Relaxed structures: HfNb5N6

A uniaxial stress strained HfNb5N6 along [11-20]. Positive strain is tensile. The atoms and the rest of the lattice relaxed, so that the only stress is the imposed one.

HfNb5N6 (P-6m2), -1.2% uniaxial strain along [11-20], relaxed in PBEsol (Quantum ESPRESSO):
{"group": "Amm2", "cell": {"a": 16.532, "b": 2.943, "c": 5.178}, "sites": [["Hf", "2b", 0.5, 0, 0.3322], ["N", "4c", 0.0832, 0, 0.0002], ["N", "4c", 0.2493, 0, 0.0001], ["N", "4c", 0.4137, 0, 0.9998], ["Nb", "2a", 0, 0, 0.6678], ["Nb", "4c", 0.1663, 0, 0.3326], ["Nb", "4c", 0.3329, 0, 0.6674]]}

HfNb5N6 (P-6m2), +1.2% uniaxial strain along [11-20], relaxed in PBEsol (Quantum ESPRESSO):
{"group": "Amm2", "cell": {"a": 16.458, "b": 3.015, "c": 5.142}, "sites": [["Hf", "2b", 0.5, 0, 0.6658], ["N", "4c", 0.0832, 0, 0.0001], ["N", "4c", 0.2493, 0, 0.0001], ["N", "4c", 0.4138, 0, 0.9998], ["Nb", "2a", 0, 0, 0.3341], ["Nb", "4c", 0.1663, 0, 0.6661], ["Nb", "4c", 0.3329, 0, 0.3339]]}

HfNb5N6 (P-6m2), +2.4% uniaxial strain along [11-20], relaxed in PBEsol (Quantum ESPRESSO):
{"group": "Amm2", "cell": {"a": 16.423, "b": 3.05, "c": 5.125}, "sites": [["Hf", "2b", 0.5, 0, 0.6653], ["N", "4c", 0.0832, 0, 0.0002], ["N", "4c", 0.2493, 0, 0.0002], ["N", "4c", 0.4138, 0, 0.9998], ["Nb", "2a", 0, 0, 0.3346], ["Nb", "4c", 0.1663, 0, 0.6657], ["Nb", "4c", 0.3329, 0, 0.3343]]}

HfNb5N6 (P-6m2), +2.4% uniaxial strain along [11-20], other dimensions held, relaxed in PBEsol (Quantum ESPRESSO):
{"group": "Amm2", "cell": {"a": 16.494, "b": 3.05, "c": 5.16}, "sites": [["Hf", "2b", 0.5, 0, 0.6657], ["N", "4c", 0.0832, 0, 0.0002], ["N", "4c", 0.2493, 0, 0.0002], ["N", "4c", 0.4138, 0, 0.9997], ["Nb", "2a", 0, 0, 0.3343], ["Nb", "4c", 0.1663, 0, 0.6661], ["Nb", "4c", 0.3329, 0, 0.3339]]}
